Relaxed structures: TiMn2Ge

Films of TiMn2Ge with (110) faces were cut to different thicknesses. Each has the bulk's composition, and bare surfaces. Indices refer to the conventional cell of the ordered crystal (Fm-3m). The in-plane lattice was held at the bulk's, and all atoms relaxed.

TiMn2Ge (Fm-3m), spin-polarized, relaxed in PBEsol:
{"group": "Fm-3m", "cell": {"a": 5.796}, "sites": [["Ge", "4b", 0, 0, 0.5], ["Mn", "8c", 0.25, 0.25, 0.25], ["Ti", "4a", 0, 0, 0]]}

The (110) surface of TiMn2Ge (Fm-3m), 4.1 Å film, spin-polarized, relaxed in PBEsol (doubtful):
8
Lattice="4.0987 0 0 0 5.7965 0 0 0 15.0494" pbc="T T F"
Ge 2.049 0 6.327
Ti 2.049 2.898 6.367
Mn 0 1.299 6.703
Mn 0 4.497 6.703
Mn 2.049 1.599 8.347
Mn 2.049 4.198 8.347
Ti 0 0 8.682
Ge 0 2.898 8.722

The (110) surface of TiMn2Ge (Fm-3m), 6.1 Å film, spin-polarized, relaxed in PBEsol (doubtful):
12
Lattice="4.0987 0 0 0 5.7965 0 0 0 17.0988" pbc="T T F"
Ge 2.049 0 6.417
Ti 2.049 2.898 6.484
Mn 0 1.395 6.558
Mn 0 4.402 6.558
Ti 0 0 8.549
Mn 2.049 1.488 8.549
Ge 0 2.898 8.549
Mn 2.049 4.309 8.549
Mn 0 1.395 10.541
Mn 0 4.402 10.541
Ti 2.049 2.898 10.615
Ge 2.049 0 10.682

The (110) surface of TiMn2Ge (Fm-3m), 8.2 Å film, spin-polarized, relaxed in PBEsol (doubtful):
16
Lattice="4.0987 0 0 0 5.7965 0 0 0 19.1482" pbc="T T F"
Ge 2.049 0 6.368
Ti 2.049 2.898 6.482
Mn 0 1.382 6.591
Mn 0 4.415 6.591
Mn 2.049 1.473 8.479
Mn 2.049 4.324 8.479
Ti 0 0 8.602
Ge 0 2.898 8.6
Ge 2.049 0 10.549
Ti 2.049 2.898 10.546
Mn 0 1.425 10.67
Mn 0 4.371 10.67
Mn 2.049 1.516 12.557
Mn 2.049 4.28 12.557
Ti 0 0 12.666
Ge 0 2.898 12.78
